Relaxed structures: Ni2AgCu5

Films of Ni2AgCu5 with (110) faces were cut to different thicknesses. Each has the bulk's composition, and bare surfaces. Indices refer to the conventional cell of the ordered crystal (Pmm2). The in-plane lattice was held at the bulk's, and all atoms relaxed.

The (110) surface of Ni2AgCu5 (Pmm2), 4.2 Å film, relaxed in r2SCAN:
16
Lattice="10.4886 0 0 0 4.3503 0 0 0 15.0764" pbc="T T F"
Ag 9.16 0.609 6.305
Cu 1.437 0.588 6.518
Cu 6.448 0.576 6.496
Cu 5.207 2.749 6.508
Cu 2.688 2.753 6.508
Ni 3.943 0.565 6.605
Cu 0.129 2.782 6.56
Ni 7.698 2.76 6.627
Ni 7.698 1.297 8.449
Cu 0.129 1.275 8.517
Ni 3.943 3.492 8.472
Cu 2.688 1.303 8.568
Cu 5.207 1.308 8.569
Cu 1.437 3.468 8.558
Cu 6.448 3.481 8.58
Ag 9.16 3.448 8.771

The (110) surface of Ni2AgCu5 (Pmm2), 4.2 Å film, relaxed in PBEsol:
16
Lattice="10.4046 0 0 0 4.3419 0 0 0 15.0764" pbc="T T F"
Ag 9.088 0.603 6.317
Cu 1.413 0.585 6.522
Cu 6.406 0.575 6.501
Cu 2.659 2.746 6.511
Cu 5.171 2.743 6.511
Ni 3.91 0.566 6.606
Cu 0.108 2.773 6.559
Ni 7.66 2.756 6.626
Cu 0.108 1.276 8.518
Ni 7.66 1.293 8.45
Ni 3.91 3.483 8.47
Cu 2.659 1.303 8.565
Cu 5.171 1.306 8.566
Cu 1.413 3.464 8.554
Cu 6.406 3.474 8.575
Ag 9.088 3.446 8.759

The (110) surface of Ni2AgCu5 (Pmm2), 6.2 Å film, relaxed in r2SCAN:
24
Lattice="10.4886 0 0 0 4.3503 0 0 0 17.1528" pbc="T T F"
Ag 9.155 0.597 6.288
Cu 6.455 0.541 6.539
Cu 1.434 0.55 6.534
Cu 0.178 2.731 6.508
Cu 2.699 2.715 6.544
Cu 5.188 2.712 6.535
Ni 3.939 0.509 6.607
Ni 7.658 2.697 6.577
Cu 0.126 1.254 8.576
Cu 2.691 1.254 8.576
Cu 5.198 1.254 8.576
Ni 7.703 1.254 8.576
Cu 1.421 3.43 8.576
Ni 3.947 3.43 8.576
Cu 6.462 3.43 8.576
Ag 9.171 3.43 8.576
Ni 3.939 1.999 10.546
Cu 1.434 1.958 10.619
Cu 6.455 1.968 10.614
Cu 0.178 4.128 10.645
Cu 2.699 4.144 10.609
Cu 5.188 4.147 10.618
Ni 7.658 4.162 10.575
Ag 9.155 1.912 10.865

The (110) surface of Ni2AgCu5 (Pmm2), 6.2 Å film, relaxed in PBEsol:
24
Lattice="10.4046 0 0 0 4.3419 0 0 0 17.1528" pbc="T T F"
Ag 9.083 0.589 6.307
Cu 1.411 0.547 6.539
Cu 6.412 0.54 6.542
Cu 0.155 2.724 6.509
Cu 2.671 2.708 6.549
Cu 5.152 2.707 6.539
Ni 3.907 0.509 6.611
Ni 7.62 2.694 6.579
Cu 0.109 1.252 8.576
Cu 2.663 1.252 8.576
Cu 5.161 1.252 8.576
Ni 7.662 1.252 8.576
Cu 1.4 3.423 8.576
Ni 3.914 3.423 8.576
Cu 6.419 3.423 8.576
Ag 9.099 3.423 8.576
Ni 3.907 1.994 10.542
Cu 1.411 1.956 10.614
Cu 6.412 1.964 10.61
Cu 0.155 4.122 10.644
Cu 2.671 4.138 10.604
Cu 5.152 4.139 10.614
Ni 7.62 4.151 10.574
Ag 9.083 1.915 10.846

The (110) surface of Ni2AgCu5 (Pmm2), 8.3 Å film, relaxed in r2SCAN:
32
Lattice="10.4886 0 0 0 4.3503 0 0 0 19.2291" pbc="T T F"
Ag 9.151 0.61 6.251
Cu 1.446 0.543 6.526
Cu 6.441 0.53 6.538
Cu 0.184 2.737 6.489
Ni 3.939 0.5 6.634
Cu 2.7 2.705 6.564
Cu 5.183 2.7 6.561
Ni 7.641 2.702 6.572
Cu 0.149 1.248 8.534
Ni 7.693 1.252 8.533
Ag 9.167 3.463 8.54
Cu 2.696 1.239 8.604
Cu 5.194 1.237 8.603
Cu 1.417 3.417 8.589
Ni 3.943 3.403 8.592
Cu 6.477 3.424 8.608
Cu 1.417 1.894 10.64
Ni 3.943 1.908 10.637
Cu 6.477 1.887 10.622
Cu 2.696 4.073 10.625
Cu 5.194 4.074 10.626
Ag 9.167 1.848 10.689
Cu 0.149 4.063 10.695
Ni 7.693 4.059 10.696
Ni 3.939 0.46 12.595
Cu 1.446 0.417 12.703
Cu 6.441 0.431 12.691
Cu 0.184 2.574 12.74
Cu 2.7 2.606 12.665
Cu 5.183 2.611 12.668
Ni 7.641 2.609 12.657
Ag 9.151 0.351 12.978

The (110) surface of Ni2AgCu5 (Pmm2), 8.3 Å film, relaxed in PBEsol:
32
Lattice="10.4046 0 0 0 4.3419 0 0 0 19.2291" pbc="T T F"
Ag 9.079 0.597 6.275
Cu 1.422 0.537 6.533
Cu 6.398 0.526 6.545
Cu 0.159 2.726 6.494
Ni 3.906 0.497 6.642
Cu 2.671 2.695 6.571
Cu 5.148 2.691 6.569
Ni 7.606 2.695 6.578
Cu 0.131 1.244 8.537
Ni 7.65 1.247 8.537
Ag 9.096 3.451 8.548
Cu 2.667 1.233 8.607
Cu 5.158 1.232 8.606
Cu 1.397 3.408 8.591
Ni 3.911 3.393 8.595
Cu 6.432 3.415 8.609
Cu 1.397 1.893 10.638
Ni 3.911 1.908 10.634
Cu 6.432 1.886 10.62
Cu 2.667 4.067 10.623
Cu 5.158 4.069 10.623
Ag 9.096 1.85 10.681
Cu 0.131 4.057 10.692
Ni 7.65 4.054 10.692
Ni 3.906 0.462 12.587
Cu 1.422 0.422 12.696
Cu 6.398 0.433 12.684
Cu 0.159 2.575 12.735
Cu 2.671 2.606 12.658
Cu 5.148 2.61 12.66
Ni 7.606 2.606 12.651
Ag 9.079 0.362 12.954

The (110) surface of Ni2AgCu5 (Pmm2), 10.4 Å film, relaxed in r2SCAN:
40
Lattice="10.4886 0 0 0 4.3503 0 0 0 21.3055" pbc="T T F"
Ag 9.148 0.607 6.222
Cu 1.451 0.529 6.52
Cu 6.437 0.515 6.541
Cu 0.196 2.725 6.468
Ni 3.94 0.482 6.645
Cu 2.705 2.686 6.569
Cu 5.178 2.682 6.574
Ni 7.627 2.689 6.554
Cu 0.149 1.245 8.517
Ni 7.686 1.249 8.528
Ag 9.167 3.461 8.496
Cu 2.693 1.221 8.617
Cu 5.195 1.219 8.625
Cu 1.426 3.405 8.583
Ni 3.94 3.387 8.612
Cu 6.468 3.408 8.608
Cu 1.411 1.882 10.653
Ni 3.938 1.882 10.653
Cu 6.487 1.882 10.653
Ag 9.163 1.882 10.653
Cu 0.164 4.057 10.653
Cu 2.699 4.057 10.653
Cu 5.189 4.057 10.653
Ni 7.686 4.057 10.653
Cu 1.426 0.359 12.723
Ni 3.94 0.376 12.694
Cu 6.468 0.355 12.698
Cu 2.693 2.542 12.688
Cu 5.195 2.544 12.68
Ag 9.167 0.302 12.809
Cu 0.149 2.518 12.789
Ni 7.686 2.514 12.778
Cu 2.705 1.077 14.737
Cu 5.178 1.081 14.732
Ni 3.94 3.281 14.66
Cu 0.196 1.038 14.838
Ni 7.627 1.074 14.751
Cu 1.451 3.234 14.786
Cu 6.437 3.248 14.765
Ag 9.148 3.156 15.083

The (110) surface of Ni2AgCu5 (Pmm2), 10.4 Å film, relaxed in PBEsol:
40
Lattice="10.4046 0 0 0 4.3419 0 0 0 21.3055" pbc="T T F"
Ag 9.077 0.587 6.253
Cu 1.426 0.518 6.531
Cu 0.17 2.709 6.477
Cu 6.395 0.506 6.551
Cu 2.676 2.671 6.579
Cu 5.143 2.668 6.584
Ni 7.593 2.677 6.564
Ni 3.907 0.473 6.656
Cu 0.131 1.237 8.524
Ni 7.644 1.239 8.536
Ag 9.095 3.444 8.511
Cu 2.665 1.212 8.622
Cu 5.158 1.21 8.63
Cu 1.405 3.391 8.588
Ni 3.908 3.373 8.619
Cu 6.423 3.394 8.612
Cu 1.392 1.878 10.653
Ni 3.907 1.878 10.653
Cu 6.44 1.878 10.653
Ag 9.092 1.878 10.653
Cu 0.148 4.049 10.653
Cu 2.671 4.049 10.653
Cu 5.153 4.049 10.653
Ni 7.643 4.049 10.653
Cu 1.405 0.365 12.717
Ni 3.908 0.383 12.687
Cu 6.423 0.362 12.694
Cu 2.665 2.544 12.683
Cu 5.158 2.546 12.675
Ag 9.095 0.311 12.795
Cu 0.131 2.519 12.781
Ni 7.644 2.517 12.769
Ni 3.907 3.283 14.65
Cu 2.676 1.085 14.726
Cu 5.143 1.088 14.722
Ni 7.593 1.078 14.742
Cu 0.17 1.047 14.829
Cu 1.426 3.238 14.775
Cu 6.395 3.25 14.754
Ag 9.077 3.168 15.053
